TaSi5Ge6 (Pmm2)

TaSi5Ge6 was modelled from SnSi5Ge6 (Pmm2; itself made from SiGe by substitution) by replacing Sn by Ta.

How was it computed?
Structure relaxed by PBEsol in the program VASP. Relaxed separately: the machine-learned potential PET-OMAD-S.

Computing times, on virtual CPUs of a shared server
Method | k-points | One run
PBEsol (VASP) | 8×3×5 | 2.9 min on 2 CPUs
PET-OMAD-S | n/a | under 1 s on 1 CPU
One run is the wall time to compute the 12-atom cell from scratch, at fixed geometry with those k-points, plus any analysis of its bands, orbitals and charges, which differs between methods.

The density of states is a broadened average over interpolated bands, and can be 20% or more from the value at the Fermi level itself. The orbitals' densities at the program's own Fermi level add up to more than the PBEsol density of states. Two such values in three are over 10% too low, and some by half.

What does the calculation predict?
Property | Method and value
Formation energy (eV/atom) | PBEsol gives 0.271, PET-OMAD-S gives 0.248
Volume per atom (Å³) | PBEsol gives 21.91, PET-OMAD-S gives 21.89
Bulk modulus (GPa) | PET-OMAD-S gives 76
Density of states within 0.4 eV of E_F (states/eV per atom) | PBEsol gives 0.30

It has no band gap in PBEsol, and the states at the Fermi level are mainly Ta d. The tight-binding model GFN1-xTB disagrees on the density of states within 0.4 eV of E_F, giving 0.60 states/eV per atom.

What is known of its stability?
At 0 K, PET-OMAD-S finds it unstable, with imaginary vibration in a supercell of 48 atoms (down to 32i cm⁻¹). In PBEsol it is unstable against its elements.

Where are the atoms?
Orthorhombic, Pmm2 (No. 25), with a = 3.889 Å, b = 11.966 Å, c = 5.651 Å
Si 2g (0, 0.1605, 0.996), 1c (1/2, 0, 0.494), 2h (1/2, 0.3248, 0.500)
Ge 2h (1/2, 0.1632, 0.243), 1a (0, 0, 0.743), 2g (0, 0.3235, 0.751), 1d (1/2, 1/2, 0.285)
Ta 1b (0, 1/2, 0.999)